Computed properties of Cs2PtIClBr2 (Pm)

Cs2PtIClBr2 was modelled from Cs2PtCl2Br2 (Pmm2) by replacing 50% of the Cl by I in an ordered pattern.

Method
Structure relaxed by HSE06 in our DFT code. Relaxed separately: r2SCAN (our DFT code) and the machine-learned potential PET-OMat-S.

Computing times, on virtual CPUs of a shared Intel Xeon server
Method | k-points | One run
HSE06 (our DFT code) | 5×3×3 | 2.2 min on 2 CPUs
r2SCAN (our DFT code) | 6×4×4 | 5 min on 1 CPU
r2SCAN+D3(BJ) (our DFT code) | 6×4×4 | 3.1 min on 1 CPU
r2SCAN0 (our DFT code) | 3×2×2 | 3.1 min on 1 CPU
PET-OMat-S | n/a | under 1 s on 1 CPU
One run is the wall time to compute the 7-atom cell from scratch, at fixed geometry with those k-points, plus any analysis of its bands, orbitals and charges, which differs between methods. Semilocal runs correct the energies, forces and stresses of HSE06 (our DFT code) and r2SCAN0 (our DFT code) for a coarse k-mesh, and a single run's time leaves them out.

Spin-orbit coupling is left out of the properties listed below, though the crystal holds I and Pt. The formation energy's elemental references include the Br2 molecule and the I2 molecule.

Structure
data_Cs2PtIClBr2
_symmetry_space_group_name_H-M 'Pm'
_symmetry_Int_Tables_number 6
_cell_length_a 7.885
_cell_length_b 4.982
_cell_length_c 7.891
_cell_angle_alpha 90
_cell_angle_beta 95.72
_cell_angle_gamma 90
loop_
_atom_site_label
_atom_site_fract_x
_atom_site_fract_y
_atom_site_fract_z
I1 0.243 0.5 0.7622
Cl1 0.798 0.5 0.714
Br1 0.2049 0.5 0.3067
Br2 0.7639 0.5 0.2833
Cs1 0.9743 0 0.0169
Cs2 0.5183 0 0.5095
Pt1 0.9977 0.5 0.5165

Stability
At 0 K, PBEsol in our DFT code finds no imaginary vibration at the zone centre.

Properties
Property | HSE06 | r2SCAN | PET-OMat-S
Band gap (eV) | 2.92 | 1.88 | n/a
Formation energy (eV/atom) | −1.385 | −1.444 | −1.318
Volume per atom (Å³) | 44.07 | 42.63 | 45.20
Bulk modulus (GPa) | 8 | 9 | 8

In HSE06 the gap is direct. r2SCAN0 typically makes a semiconductor's gap 0.7 eV too wide. The hybrid r2SCAN0 in our DFT code disagrees on the band gap, giving 3.81 eV. Local-orbital PBEsol in the program SIESTA disagrees on the volume per atom, giving 39.45 Å³.